Relaxed structures: RuIn3

A uniaxial stress strained RuIn3 along [001]. Positive strain is tensile. The atoms and the rest of the lattice relaxed, so that the only stress is the imposed one.

RuIn3 (P42/mnm), -3% uniaxial strain along [001], relaxed in r2SCAN (VASP):
{"group": "P4_2/mnm", "cell": {"a": 7.097, "c": 7.087}, "sites": [["In", "4c", 0, 0.5, 0], ["In", "8j", 0.1537, 0.1537, 0.2621], ["Ru", "4f", 0.1556, 0.8444, 0.5]]}

RuIn3 (P42/mnm), -3% uniaxial strain along [001], relaxed in PBEsol (VASP):
{"group": "P4_2/mnm", "cell": {"a": 7.053, "c": 7.02}, "sites": [["In", "4c", 0, 0.5, 0], ["In", "8j", 0.1546, 0.1546, 0.2611], ["Ru", "4f", 0.1536, 0.8464, 0.5]]}

RuIn3 (P42/mnm), -1.5% uniaxial strain along [001], relaxed in r2SCAN (VASP):
{"group": "P4_2/mnm", "cell": {"a": 7.063, "c": 7.197}, "sites": [["In", "4c", 0, 0.5, 0], ["In", "8j", 0.1544, 0.1544, 0.2629], ["Ru", "4f", 0.1558, 0.8442, 0.5]]}

RuIn3 (P42/mnm), -1.5% uniaxial strain along [001], relaxed in PBEsol (VASP):
{"group": "P4_2/mnm", "cell": {"a": 7.018, "c": 7.128}, "sites": [["In", "4c", 0, 0.5, 0], ["In", "8j", 0.1555, 0.1555, 0.2619], ["Ru", "4f", 0.1537, 0.8463, 0.5]]}

RuIn3 (P42/mnm), +1.5% uniaxial strain along [001], relaxed in r2SCAN (VASP):
{"group": "P4_2/mnm", "cell": {"a": 6.999, "c": 7.416}, "sites": [["In", "4c", 0, 0.5, 0], ["In", "8j", 0.1559, 0.1559, 0.2642], ["Ru", "4f", 0.1562, 0.8438, 0.5]]}

RuIn3 (P42/mnm), +1.5% uniaxial strain along [001], relaxed in PBEsol (VASP):
{"group": "P4_2/mnm", "cell": {"a": 6.953, "c": 7.346}, "sites": [["In", "4c", 0, 0.5, 0], ["In", "8j", 0.157, 0.157, 0.2633], ["Ru", "4f", 0.154, 0.846, 0.5]]}

RuIn3 (P42/mnm), +3% uniaxial strain along [001], relaxed in r2SCAN (VASP):
{"group": "P4_2/mnm", "cell": {"a": 6.97, "c": 7.526}, "sites": [["In", "4c", 0, 0.5, 0], ["In", "8j", 0.1567, 0.1567, 0.2647], ["Ru", "4f", 0.1563, 0.8437, 0.5]]}

RuIn3 (P42/mnm), +3% uniaxial strain along [001], relaxed in PBEsol (VASP):
{"group": "P4_2/mnm", "cell": {"a": 6.923, "c": 7.454}, "sites": [["In", "4c", 0, 0.5, 0], ["In", "8j", 0.1578, 0.1578, 0.2639], ["Ru", "4f", 0.1542, 0.8458, 0.5]]}

RuIn3 (P42/mnm), +3% uniaxial strain along [001], relaxed in PBE (GPAW):
{"group": "P4_2/mnm", "cell": {"a": 7.01, "c": 7.564}, "sites": [["In", "4c", 0, 0.5, 0], ["In", "8j", 0.1575, 0.1575, 0.2641], ["Ru", "4f", 0.1552, 0.8448, 0.5]]}

RuIn3 (P42/mnm), +3% uniaxial strain along [001], other dimensions held, relaxed in r2SCAN (VASP):
{"group": "P4_2/mnm", "cell": {"a": 7.03, "c": 7.526}, "sites": [["In", "4c", 0, 0.5, 0], ["In", "8j", 0.1561, 0.1561, 0.2651], ["Ru", "4f", 0.1568, 0.8432, 0.5]]}

RuIn3 (P42/mnm), +3% uniaxial strain along [001], other dimensions held, relaxed in PBEsol (VASP):
{"group": "P4_2/mnm", "cell": {"a": 6.985, "c": 7.454}, "sites": [["In", "4c", 0, 0.5, 0], ["In", "8j", 0.1573, 0.1573, 0.2643], ["Ru", "4f", 0.1547, 0.8453, 0.5]]}
